Relaxed structures: PtPdSi2

One point defect at a time was put into PtPdSi2: Pd-on-Si antisite (next to 4 Pd, 2 Pt and 2 Si); B interstitial. The perfect cell has 32 atoms. Its lattice was held, and the atoms relaxed.

A neutral Pd-on-Si antisite (next to 4 Pd, 2 Pt and 2 Si) in PtPdSi2 (Pmc21), 32-atom cell, relaxed in PBE (VASP):
32
Lattice="0 6.0796 5.6369 0 -6.0796 5.6369 7.1031 0 5.6369" pbc="T T T"
Si 1.776 0.941 4.728
Pt 1.776 -2.809 5.535
Pd 3.629 -0.331 5.597
Pt 1.776 3.388 5.62
Si 3.564 1.992 6.639
Si 0.052 -4.084 6.671
Si 3.499 -4.084 6.671
Si 5.23 -1.046 7.446
Si 1.776 5.029 7.417
Pd 1.776 -1.074 7.602
Pd 3.611 -5.822 8.426
Pd 7.044 0.257 8.426
Pt 1.776 2.7 8.401
Pt 1.776 -3.649 8.522
Pt 5.184 -3.329 8.493
Pt 5.471 2.751 8.493
Pd 3.723 0.531 8.56
Si 0.203 -1.889 9.317
Si 3.349 -1.889 9.317
Si 7.068 -2.031 9.45
Si 3.586 4.049 9.45
Si 1.776 1.005 10.174
Si 5.31 -4.983 10.297
Si 5.345 1.097 10.297
Pd 7.025 -0.331 11.234
Pt 5.372 -2.698 11.301
Pd 3.556 -0.355 11.272
Pt 5.283 3.381 11.301
Pd 7.099 5.725 11.272
Si 7.091 1.992 12.276
Si 5.425 -1.046 13.083
Pd 6.932 0.531 14.196

A neutral B interstitial in PtPdSi2 (Pmc21), 32-atom cell, relaxed in PBE (VASP):
33
Lattice="0 6.0796 5.6369 0 -6.0796 5.6369 7.1031 0 5.6369" pbc="T T T"
Si 1.674 1.118 4.621
Pt 1.815 -2.638 5.608
Pd 0.003 -0.399 5.629
Pt 1.737 3.441 5.608
Pd 3.327 -0.164 5.696
Pd 0.225 5.915 5.696
Si 0.075 1.904 6.611
Si 0.024 -4.04 6.681
Si 3.528 2.04 6.681
Si 5.327 -1.108 7.384
Si 1.793 -1.043 7.469
Si 1.759 5.036 7.469
Pt 1.838 -3.462 8.406
Pt 1.714 2.618 8.406
Pt 5.327 2.686 8.429
Pd 3.591 -5.793 8.464
Pt 5.327 -3.408 8.465
Pd 3.603 0.325 8.504
Pd 7.052 0.325 8.504
Si 0.188 -1.986 9.4
Si 3.364 4.093 9.4
Si 3.568 -2.025 9.453
Si 7.087 -2.025 9.453
Si 5.327 -5.067 10.337
Si 1.878 1.118 10.258
Si 5.327 1.107 10.355
Pt 5.327 4.267 10.69
Pt 5.327 -2.708 11.259
Pd 3.548 -0.399 11.266
B 5.327 2.571 11.891
Si 3.477 1.904 12.248
Si 5.327 -1.078 13.038
Pd 7.063 0.287 14.101
